Relaxed structures: Mo2CoNiSi8

Hydrostatic pressure was applied to Mo2CoNiSi8. The atoms and the lattice relaxed at each pressure.

Mo2CoNiSi8 (P2/m), unstable to distortion according to a learned potential, relaxed in SCAN (GPAW):
{"group": "P2/m", "cell": {"a": 6.318, "b": 3.649, "c": 7.634, "beta": 106.02}, "sites": [["Co", "1e", 0.5, 0.5, 0], ["Mo", "1f", 0, 0.5, 0.5], ["Mo", "1g", 0.5, 0, 0.5], ["Ni", "1a", 0, 0, 0], ["Si", "2m", 0.1038, 0, 0.3074], ["Si", "2m", 0.3792, 0, 0.1265], ["Si", "2n", 0.1272, 0.5, 0.8719], ["Si", "2n", 0.3995, 0.5, 0.6935]]}

Mo2CoNiSi8 (P2/m), at 4 GPa, relaxed in PBE (VASP):
{"group": "P2/m", "cell": {"a": 6.341, "b": 3.645, "c": 7.625, "beta": 106.17}, "sites": [["Co", "1e", 0.5, 0.5, 0], ["Mo", "1f", 0, 0.5, 0.5], ["Mo", "1g", 0.5, 0, 0.5], ["Ni", "1a", 0, 0, 0], ["Si", "2m", 0.1048, 0, 0.3095], ["Si", "2m", 0.3792, 0, 0.1276], ["Si", "2n", 0.1279, 0.5, 0.8707], ["Si", "2n", 0.3984, 0.5, 0.6912]]}

Mo2CoNiSi8 (P2/m), at 8 GPa, relaxed in PBE (VASP):
{"group": "P2/m", "cell": {"a": 6.29, "b": 3.616, "c": 7.582, "beta": 106.13}, "sites": [["Co", "1e", 0.5, 0.5, 0], ["Mo", "1f", 0, 0.5, 0.5], ["Mo", "1g", 0.5, 0, 0.5], ["Ni", "1a", 0, 0, 0], ["Si", "2m", 0.1048, 0, 0.3094], ["Si", "2m", 0.3791, 0, 0.1276], ["Si", "2n", 0.1278, 0.5, 0.8708], ["Si", "2n", 0.3984, 0.5, 0.6914]]}

Mo2CoNiSi8 (P2/m), at 12 GPa, relaxed in PBE (VASP):
{"group": "P2/m", "cell": {"a": 6.244, "b": 3.59, "c": 7.544, "beta": 106.09}, "sites": [["Co", "1e", 0.5, 0.5, 0], ["Mo", "1f", 0, 0.5, 0.5], ["Mo", "1g", 0.5, 0, 0.5], ["Ni", "1a", 0, 0, 0], ["Si", "2m", 0.1047, 0, 0.3092], ["Si", "2m", 0.379, 0, 0.1276], ["Si", "2n", 0.1277, 0.5, 0.8709], ["Si", "2n", 0.3984, 0.5, 0.6915]]}

Mo2CoNiSi8 (P2/m), at 12 GPa, relaxed in SCAN (GPAW):
{"group": "P2/m", "cell": {"a": 6.18, "b": 3.57, "c": 7.512, "beta": 105.92}, "sites": [["Co", "1e", 0.5, 0.5, 0], ["Mo", "1f", 0, 0.5, 0.5], ["Mo", "1g", 0.5, 0, 0.5], ["Ni", "1a", 0, 0, 0], ["Si", "2m", 0.1038, 0, 0.3075], ["Si", "2m", 0.379, 0, 0.1269], ["Si", "2n", 0.1268, 0.5, 0.8718], ["Si", "2n", 0.3994, 0.5, 0.6933]]}
